Relaxed structures: Al5Sb3Se3

A uniaxial stress strained Al5Sb3Se3 along [010]. Positive strain is tensile. Indices refer to the conventional cell of the ordered crystal (Pmm2). The atoms and the rest of the lattice relaxed, so that the only stress is the imposed one.

Al5Sb3Se3 (Pmm2), relaxed in PBEsol (VASP):
{"group": "Pmm2", "cell": {"a": 4.153, "b": 12.43, "c": 5.991}, "sites": [["Al", "1a", 0, 0, 0.9987], ["Al", "2g", 0, 0.3501, 0.0477], ["Al", "2h", 0.5, 0.1818, 0.5029], ["Sb", "1c", 0.5, 0, 0.2678], ["Sb", "2g", 0, 0.1827, 0.7708], ["Se", "1b", 0, 0.5, 0.8146], ["Se", "2h", 0.5, 0.347, 0.2857]]}

Al5Sb3Se3 (Pmm2), +0.8% uniaxial strain along [010], relaxed in HSE06 (VASP):
{"group": "Pmm2", "cell": {"a": 4.16, "b": 12.555, "c": 6.013}, "sites": [["Al", "1a", 0, 0, 0.9993], ["Al", "2g", 0, 0.3482, 0.0468], ["Al", "2h", 0.5, 0.1795, 0.5035], ["Sb", "1c", 0.5, 0, 0.267], ["Sb", "2g", 0, 0.1815, 0.7703], ["Se", "1b", 0, 0.5, 0.8259], ["Se", "2h", 0.5, 0.3407, 0.2809]]}

Al5Sb3Se3 (Pmm2), +0.8% uniaxial strain along [010], relaxed in PBEsol (VASP):
{"group": "Pmm2", "cell": {"a": 4.153, "b": 12.53, "c": 5.967}, "sites": [["Al", "1a", 0, 0, 0.9978], ["Al", "2g", 0, 0.3501, 0.0473], ["Al", "2h", 0.5, 0.1813, 0.5022], ["Sb", "1c", 0.5, 0, 0.268], ["Sb", "2g", 0, 0.1825, 0.7714], ["Se", "1b", 0, 0.5, 0.8156], ["Se", "2h", 0.5, 0.346, 0.2861]]}

Al5Sb3Se3 (Pmm2), +0.8% uniaxial strain along [010], relaxed in r2SCAN (VASP):
{"group": "Pmm2", "cell": {"a": 4.169, "b": 12.572, "c": 6.002}, "sites": [["Al", "1a", 0, 0, 0.9995], ["Al", "2g", 0, 0.3489, 0.0467], ["Al", "2h", 0.5, 0.1803, 0.5034], ["Sb", "1c", 0.5, 0, 0.2678], ["Sb", "2g", 0, 0.1818, 0.7706], ["Se", "1b", 0, 0.5, 0.8234], ["Se", "2h", 0.5, 0.3419, 0.2816]]}

Al5Sb3Se3 (Pmm2), +1.6% uniaxial strain along [010], relaxed in HSE06 (VASP):
{"group": "Pmm2", "cell": {"a": 4.161, "b": 12.655, "c": 5.993}, "sites": [["Al", "1a", 0, 0, 0.9985], ["Al", "2g", 0, 0.3482, 0.0464], ["Al", "2h", 0.5, 0.1789, 0.5029], ["Sb", "1c", 0.5, 0, 0.2672], ["Sb", "2g", 0, 0.1813, 0.7707], ["Se", "1b", 0, 0.5, 0.8274], ["Se", "2h", 0.5, 0.3395, 0.2811]]}

Al5Sb3Se3 (Pmm2), +1.6% uniaxial strain along [010], relaxed in PBEsol (VASP):
{"group": "Pmm2", "cell": {"a": 4.154, "b": 12.629, "c": 5.943}, "sites": [["Al", "1a", 0, 0, 0.9969], ["Al", "2g", 0, 0.3501, 0.0469], ["Al", "2h", 0.5, 0.1807, 0.5015], ["Sb", "1c", 0.5, 0, 0.2683], ["Sb", "2g", 0, 0.1824, 0.7719], ["Se", "1b", 0, 0.5, 0.8167], ["Se", "2h", 0.5, 0.3449, 0.2864]]}

Al5Sb3Se3 (Pmm2), +1.6% uniaxial strain along [010], relaxed in r2SCAN (VASP):
{"group": "Pmm2", "cell": {"a": 4.169, "b": 12.671, "c": 5.979}, "sites": [["Al", "1a", 0, 0, 0.9987], ["Al", "2g", 0, 0.3489, 0.0463], ["Al", "2h", 0.5, 0.1798, 0.5027], ["Sb", "1c", 0.5, 0, 0.2681], ["Sb", "2g", 0, 0.1817, 0.7711], ["Se", "1b", 0, 0.5, 0.8247], ["Se", "2h", 0.5, 0.3408, 0.2818]]}

Al5Sb3Se3 (Pmm2), +2.4% uniaxial strain along [010], relaxed in HSE06 (VASP):
{"group": "Pmm2", "cell": {"a": 4.161, "b": 12.754, "c": 5.971}, "sites": [["Al", "1a", 0, 0, 0.9977], ["Al", "2g", 0, 0.3481, 0.046], ["Al", "2h", 0.5, 0.1784, 0.5022], ["Sb", "1c", 0.5, 0, 0.2674], ["Sb", "2g", 0, 0.1812, 0.7711], ["Se", "1b", 0, 0.5, 0.8289], ["Se", "2h", 0.5, 0.3384, 0.2813]]}

Al5Sb3Se3 (Pmm2), +2.4% uniaxial strain along [010], relaxed in PBEsol (VASP):
{"group": "Pmm2", "cell": {"a": 4.154, "b": 12.729, "c": 5.92}, "sites": [["Al", "1a", 0, 0, 0.9961], ["Al", "2g", 0, 0.3501, 0.0465], ["Al", "2h", 0.5, 0.1802, 0.5008], ["Sb", "1c", 0.5, 0, 0.2686], ["Sb", "2g", 0, 0.1822, 0.7724], ["Se", "1b", 0, 0.5, 0.8179], ["Se", "2h", 0.5, 0.3437, 0.2867]]}

Al5Sb3Se3 (Pmm2), +2.4% uniaxial strain along [010], relaxed in r2SCAN (VASP):
{"group": "Pmm2", "cell": {"a": 4.17, "b": 12.771, "c": 5.957}, "sites": [["Al", "1a", 0, 0, 0.9979], ["Al", "2g", 0, 0.3489, 0.0459], ["Al", "2h", 0.5, 0.1793, 0.502], ["Sb", "1c", 0.5, 0, 0.2683], ["Sb", "2g", 0, 0.1815, 0.7716], ["Se", "1b", 0, 0.5, 0.826], ["Se", "2h", 0.5, 0.3398, 0.282]]}

Al5Sb3Se3 (Pmm2), +2.4% uniaxial strain along [010], other dimensions held, relaxed in HSE06 (VASP):
{"group": "Pmm2", "cell": {"a": 4.16, "b": 12.754, "c": 6.034}, "sites": [["Al", "1a", 0, 0, 0.998], ["Al", "2g", 0, 0.3472, 0.0461], ["Al", "2h", 0.5, 0.1778, 0.5025], ["Sb", "1c", 0.5, 0, 0.2666], ["Sb", "2g", 0, 0.1808, 0.7703], ["Se", "1b", 0, 0.5, 0.8337], ["Se", "2h", 0.5, 0.3369, 0.2796]]}

Al5Sb3Se3 (Pmm2), +2.4% uniaxial strain along [010], other dimensions held, relaxed in PBEsol (VASP):
{"group": "Pmm2", "cell": {"a": 4.153, "b": 12.729, "c": 5.991}, "sites": [["Al", "1a", 0, 0, 0.9964], ["Al", "2g", 0, 0.3489, 0.0465], ["Al", "2h", 0.5, 0.1794, 0.5012], ["Sb", "1c", 0.5, 0, 0.2676], ["Sb", "2g", 0, 0.1818, 0.7714], ["Se", "1b", 0, 0.5, 0.8237], ["Se", "2h", 0.5, 0.3418, 0.2847]]}

Al5Sb3Se3 (Pmm2), +2.4% uniaxial strain along [010], other dimensions held, relaxed in r2SCAN (VASP):
{"group": "Pmm2", "cell": {"a": 4.168, "b": 12.771, "c": 6.024}, "sites": [["Al", "1a", 0, 0, 0.9982], ["Al", "2g", 0, 0.3479, 0.046], ["Al", "2h", 0.5, 0.1786, 0.5023], ["Sb", "1c", 0.5, 0, 0.2675], ["Sb", "2g", 0, 0.1812, 0.7707], ["Se", "1b", 0, 0.5, 0.8311], ["Se", "2h", 0.5, 0.3382, 0.2803]]}
